Relaxed structures: Ge2Sb4STe7

One point defect at a time was put into Ge2Sb4STe7: Sb vacancy (site 1 of 4); Ge-on-Te antisite (site 6 of 7); Ge interstitial. The perfect cell has 28 atoms. Its lattice was held, and the atoms relaxed.

Ge2Sb4STe7 (Pm), relaxed in rVV10:
{"group": "Pm", "cell": {"a": 7.447, "b": 4.304, "c": 14.089, "beta": 100.32}, "sites": [["Ge", "1a", 0.5926, 0, 0.6994], ["Ge", "1b", 0.0427, 0.5, 0.6975], ["S", "1a", 0.8668, 0, 0.6193], ["Sb", "1a", 0.4328, 0, 0.2894], ["Sb", "1a", 0.9994, 0, 0.9893], ["Sb", "1b", 0.4947, 0.5, 0.9923], ["Sb", "1b", 0.9301, 0.5, 0.2886], ["Te", "1a", 0.1355, 0, 0.4141], ["Te", "1a", 0.2837, 0, 0.8603], ["Te", "1a", 0.7094, 0, 0.1348], ["Te", "1b", 0.2129, 0.5, 0.1354], ["Te", "1b", 0.3693, 0.5, 0.6019], ["Te", "1b", 0.6441, 0.5, 0.4147], ["Te", "1b", 0.786, 0.5, 0.863]]}

A neutral Sb vacancy (site 1 of 4) in Ge2Sb4STe7 (Pm), 28-atom cell, relaxed in r2SCAN+rVV10:
27
Lattice="-7.2605 4.1966 0.0124 -7.2605 -4.1966 0.0124 4.8178 0 13.8361" pbc="T T T"
Sb -10.885 2.008 0.178
Te -6.029 2.173 1.719
Te -6.07 -2.125 1.808
Te -9.691 -0.034 1.811
Te -2.411 0.02 1.893
Sb -4.792 0.013 4.052
Sb -8.568 2.17 4.086
Sb -8.522 -2.201 4.271
Te -3.716 -2.143 5.558
Te 0.111 -0.04 5.602
Te -3.76 2.222 5.615
Te -7.28 0.011 5.764
Te -5.863 2.131 8.308
Te -6.02 -2.067 8.36
S -9.81 0.28 8.528
S -2.461 -0.068 8.682
Ge 2.672 0.125 9.584
Ge -1.563 -2.128 9.708
Ge -4.651 -0.01 9.707
Ge -1.357 1.694 10.025
Te -3.62 -2.087 11.809
Te -7.259 0.02 11.916
Te -0.039 0.006 11.861
Te -3.666 2.104 11.875
Sb -9.675 -0.021 13.597
Sb 1.072 2.089 13.646
Sb -2.413 0.017 13.825

A neutral Sb vacancy (site 1 of 4) in Ge2Sb4STe7 (Pm), 28-atom cell, relaxed in rVV10:
27
Lattice="-7.4472 4.3041 0.011 -7.4472 -4.3041 0.011 4.9444 0 13.8544" pbc="T T T"
Sb -7.385 0.037 0.027
Sb -11.17 2.057 0.129
Te -9.921 -0.003 1.826
Te -6.164 2.243 1.79
Te -6.223 -2.167 1.852
Te -2.476 0.033 1.885
Sb -4.975 -0.007 4.102
Sb -8.812 2.23 4.161
Sb -8.78 -2.248 4.301
Te -3.864 -2.234 5.636
Te 0.069 -0.009 5.692
Te -3.962 2.334 5.661
Te -7.512 0.011 5.81
Te -5.931 2.171 8.215
Te -6.164 -2.138 8.295
S -10.029 0.232 8.492
S -2.534 -0.085 8.582
Ge -1.571 -2.226 9.642
Ge 2.778 0.093 9.635
Ge -4.745 -0.031 9.672
Ge -1.39 1.727 9.904
Te -3.657 -2.118 11.852
Te -7.437 0.032 11.918
Te -0.018 0.033 11.857
Te -3.739 2.172 11.892
Sb -9.922 -0.012 13.649
Sb 1.12 2.137 13.686

A neutral Ge-on-Te antisite (site 6 of 7) in Ge2Sb4STe7 (Pm), 28-atom cell, relaxed in r2SCAN+rVV10:
28
Lattice="-7.2605 4.1966 0.0124 -7.2605 -4.1966 0.0124 4.8178 0 13.8361" pbc="T T T"
Sb -7.155 -0.144 0.134
Sb -3.832 -2.191 0.293
Te -2.423 0.043 1.846
Te -6.037 2.164 1.844
Ge -6.124 -2.124 1.856
Te -9.679 -0.02 1.904
Sb -4.974 -0.212 3.62
Sb -8.495 2.092 3.897
Sb -8.476 -2.149 3.993
Sb -12.13 0.006 3.998
Te -3.655 -2.013 5.587
Te -7.246 0.004 5.594
Te -3.646 2.125 5.605
Te -0.024 -0.005 5.695
Te -5.995 -2.029 8.426
Te -5.955 2.189 8.421
S -9.778 0.303 8.628
S -2.485 0.016 8.773
Ge -1.489 -2.133 9.743
Ge 2.675 0.134 9.73
Ge -4.72 0.036 9.77
Ge -1.429 1.778 10.094
Te -0.045 0.011 11.912
Te -3.67 2.144 11.94
Te -3.619 -2.03 11.95
Te -7.271 0.091 11.975
Sb -6.14 -2.115 13.565
Sb -9.713 -0.016 13.681

A neutral Ge-on-Te antisite (site 6 of 7) in Ge2Sb4STe7 (Pm), 28-atom cell, relaxed in rVV10:
28
Lattice="-7.4472 4.3041 0.011 -7.4472 -4.3041 0.011 4.9444 0 13.8544" pbc="T T T"
Sb -7.341 -0.126 0.147
Sb -3.926 -2.241 0.285
Ge -6.294 -2.155 1.872
Te -9.935 -0.001 1.914
Te -2.492 0.054 1.859
Te -6.196 2.233 1.877
Sb -5.113 -0.241 3.715
Sb -8.715 2.142 3.972
Sb -8.701 -2.217 4.089
Sb -12.423 -0.022 4.136
Te -3.749 -2.066 5.703
Te -7.449 -0.002 5.699
Te -3.735 2.16 5.743
Te -0.037 -0.017 5.804
Te -6.113 2.22 8.332
Te -6.161 -2.081 8.356
S -9.997 0.278 8.53
S -2.543 0.018 8.642
Ge -1.508 -2.208 9.656
Ge -4.808 0.028 9.709
Ge 2.773 0.097 9.695
Ge -1.468 1.856 9.964
Te -0.057 0.049 11.883
Te -3.771 2.239 11.921
Te -3.706 -2.069 11.957
Te -7.457 0.109 11.959
Sb -6.296 -2.167 13.569
Sb -9.963 -0.023 13.702

A neutral Ge interstitial in Ge2Sb4STe7 (Pm), 28-atom cell, relaxed in r2SCAN+rVV10:
29
Lattice="-7.2605 4.1966 0.0124 -7.2605 -4.1966 0.0124 4.8178 0 13.8361" pbc="T T T"
Te -2.415 0 1.745
Te -6.024 -2.095 1.82
Te -9.672 0 1.803
Te -6.024 2.095 1.82
Sb -4.817 0 3.748
Sb -8.442 -2.117 3.792
Sb -12.166 0 3.816
Sb -8.442 2.117 3.792
Te -3.538 -2.149 5.517
Te -7.229 0 5.477
Te -3.538 2.149 5.517
Te 0.025 0 5.566
Ge -4.456 0 7.252
Te -6.085 -2.073 8.577
Te -6.085 2.073 8.577
S -9.756 0 8.745
S -2.773 0 8.885
Ge -1.384 -2.355 9.866
Ge 2.516 0 9.899
Ge -1.384 2.355 9.866
Ge -4.804 0 10.216
Te -7.442 0 11.806
Te -0.026 0 11.891
Te -3.676 -2.104 11.956
Te -3.676 2.104 11.956
Sb -6.077 -2.126 13.655
Sb -2.445 0 13.713
Sb -6.077 2.126 13.655
Sb -9.665 0 13.753

A neutral Ge interstitial in Ge2Sb4STe7 (Pm), 28-atom cell, relaxed in rVV10:
29
Lattice="-7.4472 4.3041 0.011 -7.4472 -4.3041 0.011 4.9444 0 13.8544" pbc="T T T"
Te -6.199 -2.11 1.832
Te -9.957 0 1.806
Te -2.498 0 1.773
Te -6.199 2.11 1.832
Sb -12.5 0 3.81
Sb -4.95 0 3.837
Sb -8.668 -2.158 3.884
Sb -8.668 2.158 3.884
Te -3.661 -2.302 5.554
Te -7.442 0 5.574
Te -0.052 0 5.648
Te -3.661 2.302 5.554
Ge -4.44 0 7.285
Te -6.232 -2.146 8.477
Te -6.232 2.146 8.477
S -9.983 0 8.63
S -2.706 0 8.933
Ge -1.421 -2.404 9.777
Ge 2.592 0 9.8
Ge -1.421 2.404 9.777
Ge -4.918 0 10.218
Te -7.603 0 11.874
Te -0.022 0 11.883
Te -3.754 -2.181 11.97
Te -3.754 2.181 11.97
Sb 1.199 -2.12 13.673
Sb -2.517 0 13.679
Sb 1.199 2.12 13.673
Sb -9.915 0 13.828
